Trigonal Pd3AuCuSn from first principles

This crystal was derived from Pd3AuInSn (P3m1; itself made from Pd3AuSn2 by substitution) by replacing In by Cu.

VASP relaxed the cell in PBE, with PBE PAW potentials (Cu, Pd, Sn_d, Au), a 500 eV cutoff, Gaussian smearing of 0.1 eV.

Computing times, on virtual CPUs of a shared server
Method | k-points | One run
PBE (VASP) | 9×9×6 | 95 s on 1 CPU
One run is the wall time to compute the 6-atom cell from scratch, at fixed geometry with those k-points, plus any analysis of its bands, orbitals and charges, which differs between methods.

A machine-learned potential finds that this structure, once disturbed, distorts and gains at least 31 meV per atom. The plasma energy is the unscreened one, from the bands' slopes on the Fermi surface, which was sampled on a fine grid of its own, and not on the k-mesh. It is not the plasmon's energy, which is shifted by transitions between bands. Among metals that have been measured, Drude fits to optical data mostly come within 10% of such values for simple and noble metals. They are up to about 40% lower for transition metals and their compounds, and lower still for strongly correlated ones. The mean over directions is a root mean square. Spin-orbit coupling can matter with Au: in tests on metals with 5d elements, it lowered the plasma energy by 5% typically and 17% at most. The product ρλ of resistivity and mean free path follows from the Fermi surface alone, which was sampled on a fine grid of its own, and not on the k-mesh. It assumes one mean free path λ for all electrons, and gives neither ρ nor λ by itself. The smaller it is, the less resistivity a thin film's or wire's surfaces add. As a guide to real films it is rough: among metals that have been measured, fits to resistivity against thickness match it for some, and are larger for most, at times tenfold. The mean over directions is a harmonic one. Spin-orbit coupling can matter with Au: in tests on W and Pt, it raised ρλ by 10 to 25%.

{"space_group": "P3m1 (No. 156)", "abc_angstrom": [4.485, 4.485, 5.576], "angles": [90, 90, 120], "sites": [["Pd", "1b", 0.3333, 0.6667, 0.6855], ["Pd", "1c", 0.6667, 0.3333, 0.3117], ["Pd", "1a", 0, 0, 0.9971], ["Cu", "1b", 0.3333, 0.6667, 0.1902], ["Sn", "1c", 0.6667, 0.3333, 0.8302], ["Au", "1a", 0, 0, 0.4852]]}

Formation energy (eV/atom): PBE gives −0.300
Volume per atom (Å³): PBE gives 16.19
Drude plasma energy (mean over directions), in eV: PBE gives 5.58
Resistivity times mean free path, ρλ (mean over directions), in 10⁻¹⁶ Ω m²: PBE gives 11.1

It has no band gap in PBE.